Crystal record: Ta6CN5 (Amm2)

The starting structure is that of TaN (P-62m), with 1/6 of the N replaced by C in one ordered arrangement.

Structure relaxed by PBE in a DFT program. Relaxed separately: the machine-learned potential MACE-MPA-0 and r2SCAN.

Computing times, on virtual CPUs of a shared Intel Xeon (Granite Rapids) server
Method | k-points | One run
PBE | 5×7×7 | 1.7 min on 1 CPU
r2SCAN | 5×7×7 | 84 s on 1 CPU
MACE-MPA-0 | n/a | under 1 s on 1 CPU
One run is the wall time to compute the 12-atom cell from scratch, at fixed geometry with those k-points, plus any analysis of its bands, orbitals and charges, which differs between methods.

The density of states is a broadened average over interpolated bands, and can be 20% or more from the value at the Fermi level itself. The formation energy's elemental references include diamond-cubic C.

Property | PBE | MACE-MPA-0 | r2SCAN
Formation energy (eV/atom) | −1.045 | −0.890 | −1.221
Volume per atom (Å³) | 11.63 | 11.35 | 11.48
Bulk modulus (GPa) | 300 | 298 | n/a
Density of states within 0.4 eV of E_F (states/eV per atom) | 0.13 | n/a | 0.12
Shear modulus (GPa) | 180 | 93 | n/a
Highest phonon at Γ (cm⁻¹) | 752 | 506 | n/a

It has no band gap in PBE, and the states at the Fermi level are mainly Ta d.

At 0 K, PBE finds no imaginary vibration at the zone centre.

Orthorhombic, Amm2 (No. 38), with a = 5.847 Å, b = 9.135 Å, c = 5.227 Å
C 2b (1/2, 0, 0.392)
N 4d (0, 0.305, 0.305), 2a (0, 0, 0.392), 4e (1/2, 0.304, 0.306)
Ta 2a (0, 0, 0.000), 8f (0.252, 0.166, 0.500), 2b (1/2, 0, 0.994)